Cubic CoNiZnSn from first principles

CoNiZnSn was derived from CoNiZnGe (I-4m2) by replacing Ge by Sn.

Our DFT code relaxed the cell in PBEsol, with our DFT code's soft PAW datasets, plane waves to 420 eV, Gaussian smearing of 0.1 eV. That geometry also served for MVS (VASP). A copy was also relaxed with the hybrid HSE06 (our DFT code) and r2SCAN (VASP).

Computing times, on virtual CPUs of a shared AMD EPYC server
Method | k-points | One run
PBEsol (our DFT code) | 13×13×13 | 33 s on 1 CPU
MVS (VASP) | 13×13×13 | not given
r2SCAN (VASP) | 13×13×13 | not given
HSE06 (our DFT code) | 11×11×11 | 61 s on 12 CPUs
HSE12s (our DFT code) | 11×11×11 | 44 s on 16 CPUs
One run is the wall time to compute the 4-atom cell from scratch, at fixed geometry with those k-points, plus any analysis of its bands, orbitals and charges, which differs between methods.

The Fermi velocity is from interpolated bands, which at times puts it 10 to 20% too low. HSE06 tends to make a metal's bands too wide and its moments too large, so a GGA is often nearer to measurement. MVS is the meta-GGA “made very simple”, a forerunner of SCAN. The density of states is a broadened average over interpolated bands, and can be 20% or more from the value at the Fermi level itself. The spins were started parallel, and another order may lie lower.

The crystal is cubic (F-43m). Its primitive cell in JSON:
{"lattice_angstrom": [[-2.1025, 2.1025, 2.9735], [2.1025, -2.1025, 2.9735], [2.1025, 2.1025, -2.9735]], "species": ["Co", "Ni", "Zn", "Sn"], "fractional": [[0.0, 0.0, 0.0], [0.5, 0.5, 0.0], [0.25, 0.75, 0.5], [0.75, 0.25, 0.5]]}

Property | Method and value
Formation energy (eV/atom) | PBEsol gives −0.124
Spin moment per atom (μB) | PBEsol gives 0.15, HSE06 gives 0.43, MVS gives 0.31, r2SCAN gives 0.36
Volume per atom (Å³) | PBEsol gives 13.14
Bulk modulus (GPa) | PBEsol gives 161
Density of states at E_F (states/eV per atom) | PBEsol gives 0.73, HSE06 gives 0.22, MVS gives 0.46, r2SCAN gives 0.26
Shear modulus (GPa) | PBEsol gives 29
Highest phonon at Γ (cm⁻¹) | PBEsol gives 218
Mean Fermi velocity (10⁵ m/s) | PBEsol gives 3.9, MVS gives 5.0, r2SCAN gives 8.2

It has no band gap in PBEsol, and the states at the Fermi level are mainly Co d and Ni d. It has none in HSE06 or HSE12s either. The machine-learned potential MACE-MPA-0 has no result, as it relaxes the parent to another structure.

At 0 K, PBEsol finds no imaginary vibration at the zone centre.